Relaxed structures: Hf2ZrTi3N6

Biaxial strain was applied to Hf2ZrTi3N6 in the (001) plane. Positive strain is tensile. Indices refer to the conventional cell of the ordered crystal (Cm). The atoms and the rest of the lattice relaxed, so that the only stress is the imposed one.

Hf2ZrTi3N6 (Cm), -2% biaxial strain in the (001) plane, relaxed in PBEsol (VASP):
{"group": "Cm", "cell": {"a": 13.238, "b": 3.042, "c": 6.267, "beta": 102.56}, "sites": [["Hf", "2a", 0.0029, 0, 0.5041], ["Hf", "2a", 0.3291, 0, 0.1643], ["N", "2a", 0.002, 0.5, 0.2561], ["N", "2a", 0.1677, 0, 0.0838], ["N", "2a", 0.1691, 0, 0.5844], ["N", "2a", 0.3298, 0.5, 0.9083], ["N", "2a", 0.332, 0.5, 0.4229], ["N", "2a", 0.4991, 0, 0.7442], ["Ti", "2a", 0.1691, 0.5, 0.3413], ["Ti", "2a", 0.1697, 0.5, 0.8275], ["Ti", "2a", 0.3265, 0, 0.6649], ["Zr", "2a", 0.0027, 0, 0.9982]]}

Hf2ZrTi3N6 (Cm), -1% biaxial strain in the (001) plane, relaxed in PBEsol (VASP):
{"group": "Cm", "cell": {"a": 13.373, "b": 3.073, "c": 6.23, "beta": 102.91}, "sites": [["Hf", "2a", 0.0034, 0, 0.5043], ["Hf", "2a", 0.3286, 0, 0.1641], ["N", "2a", 0.0015, 0.5, 0.2557], ["N", "2a", 0.1677, 0, 0.0838], ["N", "2a", 0.1689, 0, 0.5843], ["N", "2a", 0.3302, 0.5, 0.9089], ["N", "2a", 0.3323, 0.5, 0.4225], ["N", "2a", 0.4992, 0, 0.7444], ["Ti", "2a", 0.1694, 0.5, 0.3414], ["Ti", "2a", 0.17, 0.5, 0.828], ["Ti", "2a", 0.3257, 0, 0.664], ["Zr", "2a", 0.0031, 0, 0.9985]]}

Hf2ZrTi3N6 (Cm), +1% biaxial strain in the (001) plane, relaxed in PBEsol (VASP):
{"group": "Cm", "cell": {"a": 13.643, "b": 3.135, "c": 6.161, "beta": 103.57}, "sites": [["Hf", "2a", 0.0044, 0, 0.5048], ["Hf", "2a", 0.3276, 0, 0.1635], ["N", "2a", 0.0004, 0.5, 0.2548], ["N", "2a", 0.1678, 0, 0.0839], ["N", "2a", 0.1683, 0, 0.5841], ["N", "2a", 0.3308, 0.5, 0.91], ["N", "2a", 0.3328, 0.5, 0.4219], ["N", "2a", 0.4997, 0, 0.7451], ["Ti", "2a", 0.1702, 0.5, 0.3424], ["Ti", "2a", 0.1705, 0.5, 0.8279], ["Ti", "2a", 0.3238, 0, 0.6623], ["Zr", "2a", 0.0038, 0, 0.9993]]}

Hf2ZrTi3N6 (Cm), +2% biaxial strain in the (001) plane, relaxed in PBEsol (VASP):
{"group": "Cm", "cell": {"a": 13.778, "b": 3.166, "c": 6.127, "beta": 103.87}, "sites": [["Hf", "2a", 0.0049, 0, 0.5049], ["Hf", "2a", 0.327, 0, 0.1632], ["N", "2a", 0, 0.5, 0.7456], ["N", "2a", 0.1678, 0, 0.0839], ["N", "2a", 0.168, 0, 0.5839], ["N", "2a", 0.331, 0.5, 0.9105], ["N", "2a", 0.333, 0.5, 0.4217], ["N", "2a", 0.4999, 0, 0.2543], ["Ti", "2a", 0.1706, 0.5, 0.3434], ["Ti", "2a", 0.1707, 0.5, 0.8274], ["Ti", "2a", 0.3228, 0, 0.6615], ["Zr", "2a", 0.0043, 0, 0.9998]]}

Hf2ZrTi3N6 (Cm), +2% biaxial strain in the (001) plane, other dimensions held, relaxed in PBEsol (VASP):
{"group": "Cm", "cell": {"a": 13.778, "b": 3.166, "c": 6.201, "beta": 103.5}, "sites": [["Hf", "2a", 0.0045, 0, 0.5049], ["Hf", "2a", 0.327, 0, 0.1631], ["N", "2a", 0, 0.5, 0.2547], ["N", "2a", 0.0002, 0.5, 0.7454], ["N", "2a", 0.1679, 0, 0.5839], ["N", "2a", 0.1679, 0, 0.084], ["N", "2a", 0.331, 0.5, 0.9109], ["N", "2a", 0.3329, 0.5, 0.4211], ["Ti", "2a", 0.1705, 0.5, 0.3441], ["Ti", "2a", 0.1709, 0.5, 0.8265], ["Ti", "2a", 0.3227, 0, 0.6618], ["Zr", "2a", 0.0045, 0, 0.9996]]}
